Relaxed structures: ZrSn3S8

In ZrSn3S8, every S atom was replaced by Se or Te. Each began in the structure of ZrSn3S8, and the atoms and the lattice relaxed within its symmetry.

ZrSn3Se8 (Cm), relaxed in rev-vdW-DF2 (VASP):
{"group": "Cm", "cell": {"a": 25.24, "b": 3.828, "c": 6.72, "beta": 104.56}, "sites": [["Se", "2a", 0.0648, 0.5, 0.5741], ["Se", "2a", 0.0654, 0, 0.0544], ["Se", "2a", 0.1843, 0.5, 0.354], ["Se", "2a", 0.1845, 0, 0.8561], ["Se", "2a", 0.3155, 0.5, 0.8125], ["Se", "2a", 0.3161, 0, 0.3144], ["Se", "2a", 0.4348, 0, 0.7642], ["Se", "2a", 0.435, 0.5, 0.2693], ["Sn", "2a", 0.0023, 0.5, 0.1716], ["Sn", "2a", 0.2497, 0, 0.5841], ["Sn", "2a", 0.2502, 0.5, 0.0842], ["Zr", "2a", 0.4974, 0.5, 0.6611]]}

ZrSn3Te8 (Cm), relaxed in rev-vdW-DF2 (VASP):
{"group": "Cm", "cell": {"a": 26.189, "b": 4.058, "c": 7.385, "beta": 104.6}, "sites": [["Sn", "2a", 0.2492, 0, 0.5899], ["Sn", "2a", 0.2509, 0.5, 0.0923], ["Sn", "2a", 0.4994, 0, 0.1614], ["Te", "2a", 0.0683, 0.5, 0.5619], ["Te", "2a", 0.0684, 0, 0.0346], ["Te", "2a", 0.1793, 0.5, 0.3513], ["Te", "2a", 0.1806, 0, 0.86], ["Te", "2a", 0.3207, 0.5, 0.826], ["Te", "2a", 0.3224, 0, 0.3331], ["Te", "2a", 0.4288, 0.5, 0.2799], ["Te", "2a", 0.4327, 0, 0.7561], ["Zr", "2a", 0.4992, 0.5, 0.6534]]}

ZrSn3Se8 (Cm), held on the lattice of ZrSn3S8, relaxed in r2SCAN+D3(BJ) (VASP):
{"group": "Cm", "cell": {"a": 24.538, "b": 3.657, "c": 6.371, "beta": 104.53}, "sites": [["Se", "2a", 0.0679, 0, 0.0656], ["Se", "2a", 0.0681, 0.5, 0.576], ["Se", "2a", 0.1824, 0.5, 0.3493], ["Se", "2a", 0.1827, 0, 0.8524], ["Se", "2a", 0.3174, 0.5, 0.8139], ["Se", "2a", 0.3183, 0, 0.3172], ["Se", "2a", 0.4314, 0, 0.7628], ["Se", "2a", 0.4321, 0.5, 0.2627], ["Sn", "2a", 0.0013, 0.5, 0.1703], ["Sn", "2a", 0.2497, 0, 0.5828], ["Sn", "2a", 0.2505, 0.5, 0.0834], ["Zr", "2a", 0.4981, 0.5, 0.6635]]}

ZrSn3Se8 (Cm), held on the lattice of ZrSn3S8, relaxed in rev-vdW-DF2 (VASP):
{"group": "Cm", "cell": {"a": 24.322, "b": 3.673, "c": 6.407, "beta": 104.6}, "sites": [["Se", "2a", 0.0696, 0.5, 0.2395], ["Se", "2a", 0.0701, 0, 0.7357], ["Se", "2a", 0.1794, 0.5, 0.6799], ["Se", "2a", 0.1807, 0, 0.1847], ["Se", "2a", 0.3192, 0.5, 0.148], ["Se", "2a", 0.3198, 0, 0.6526], ["Se", "2a", 0.4301, 0, 0.4197], ["Se", "2a", 0.4304, 0.5, 0.9383], ["Sn", "2a", 0.2494, 0, 0.9159], ["Sn", "2a", 0.2506, 0.5, 0.4172], ["Sn", "2a", 0.4984, 0, 0.8289], ["Zr", "2a", 0.0022, 0, 0.3397]]}
